Computed properties of Mn3FePt2 (P4/mmm)

Mn3FePt2 was built from Mn3FeNi2 (P4/mmm; itself made from NiMn by substitution) by replacing Ni by Pt.

We optimised the atoms and lattice with plane-wave PBEsol in VASP, keeping the symmetry. For comparison we relaxed it with the machine-learned potential MACE-MPA-0.

Computing times, on virtual CPUs of a shared Intel Xeon server
Method | k-points | One run
PBEsol (VASP) | 13×13×5 | not given
OFR2 (VASP) | 13×13×5 | not given
r2SCAN (Quantum ESPRESSO) | 13×13×5 | 9.1 min on 16 CPUs
MACE-MPA-0 | n/a | under 1 s on 1 CPU
PBEsol+DMFT (w2dynamics) | 16×16×6 | not given
One run is the wall time to compute the 6-atom cell from scratch, at fixed geometry with those k-points, plus any analysis of its bands, orbitals and charges, which differs between methods. DMFT's k-points and times are for primitive cells, which can have fewer atoms, and one run covers its bands and all the iterations of its loop.

The formation energy's elemental references include antiferromagnetic fcc Mn. The anisotropy is the energy with the spins across an axis, as a mean over such directions, less that with them along it. Here that axis is the crystal's main axis of symmetry. It is the spin-orbit part alone, with no dipolar or shape energy, for a perfectly ordered crystal at 0 K, from the magnetic force theorem on a finer k-mesh than the one listed (in the first method, 23×23×7). In tests on 17 metals, PBEsol gave the measured sign for 16, but came within a factor of two for only 10. Bulk Mn3FePt2 was computed with parallel spins. At its relaxed geometry under PBEsol, the lower of two antiparallel starts ends within 15 meV per magnetic atom, so the true order is left open.

The crystal is tetragonal, P4/mmm (No. 123), with a = 2.802 Å, c = 9.923 Å. Its sites are Mn 1a (0, 0, 0), 2g (0, 0, 0.360); Fe 1d (1/2, 1/2, 1/2); Pt 2h (1/2, 1/2, 0.186).

At 0 K, MACE-MPA-0 finds no imaginary vibration in a supercell of 24 atoms.

Property | Method and value
Formation energy (eV/atom) | PBEsol gives −0.101, MACE-MPA-0 gives −0.222
Spin moment per atom (μB) | PBEsol gives 1.81
Volume per atom (Å³) | PBEsol gives 12.98, MACE-MPA-0 gives 13.87
Magnetocrystalline anisotropy (positive for an easy axis), in meV/atom | PBEsol gives 0.382

It has no band gap in PBEsol. In GPAW, PBEsol gives a magnetocrystalline anisotropy (positive for an easy axis) of 0.333 meV/atom. r2SCAN in the program Quantum ESPRESSO disagrees on the spin moment per atom, giving 2.45 μB. LDA in the program GPAW disagrees on the magnetocrystalline anisotropy (positive for an easy axis), giving 0.285 meV/atom. Dynamical mean-field theory (PBEsol+DMFT in w2dynamics; U = 6.6 eV and J = 0.82 eV on Fe d; U = 6 eV and J = 0.76 eV on Mn d) describes the paramagnet at 600 K. Such results depend on U and J. The paramagnet is a bad metal, in which d electrons of Mn scatter too strongly to form quasiparticles, so it has no mass enhancement. It has unscreened d moments of up to 3.8 μB.